Hexagonal Cr2AlSi from first principles

This crystal was built from Cr2AlC (P63/mmc) by replacing C by Si.

r2SCAN: meta-GGA DFT (VASP), gave the structure
PBEsol: plane-wave DFT (VASP), relaxed for itself
MACE-MPA-0: machine-learned potential, relaxed for itself
LAK: meta-GGA DFT (VASP), at the r2SCAN geometry

Computing times, on virtual CPUs of a shared Intel Xeon server
Method | k-points | One run
r2SCAN (VASP) | 16×16×3 | 3.8 min on 1 CPU
PBEsol (VASP) | 16×16×3 | 2.1 min on 1 CPU
LAK (VASP) | 16×16×3 | 6.9 min on 1 CPU
MACE-MPA-0 | n/a | under 1 s on 1 CPU
One run is the wall time to compute the 8-atom cell from scratch, at fixed geometry with those k-points, plus any analysis of its bands, orbitals and charges, which differs between methods.

The cell's proportions changed by 39% as it relaxed. A machine-learned potential finds that this structure, once disturbed, distorts and gains at least 14 meV per atom. The properties listed below are for a state with no moment on Cr. The density of states is a broadened average over interpolated bands, and can be 20% or more from the value at the Fermi level itself.

The crystal is hexagonal (P63/mmc). Its primitive cell in fractional coordinates:
a, b, c = 2.628, 2.628, 16.48 Å; α, β, γ = 90°, 90°, 120°
Si 0 0 0.5
Si 0 0 0
Al 0.6667 0.3333 0.25
Al 0.3333 0.6667 0.75
Cr 0.3333 0.6667 0.3791
Cr 0.6667 0.3333 0.8791
Cr 0.6667 0.3333 0.6209
Cr 0.3333 0.6667 0.1209

At 0 K, MACE-MPA-0 finds no imaginary vibration at the zone centre. In r2SCAN it is unstable against its elements.

Property | Method and value
Formation energy (eV/atom) | r2SCAN gives 0.174, PBEsol gives −0.014, MACE-MPA-0 gives 0.017
Volume per atom (Å³) | r2SCAN gives 12.32, PBEsol gives 12.30, MACE-MPA-0 gives 12.42
Bulk modulus (GPa) | MACE-MPA-0 gives 126
Density of states at E_F (states/eV per atom) | r2SCAN gives 0.87, PBEsol gives 1.09, LAK gives 0.78

It has no band gap in r2SCAN, and the states at the Fermi level are mainly Cr d.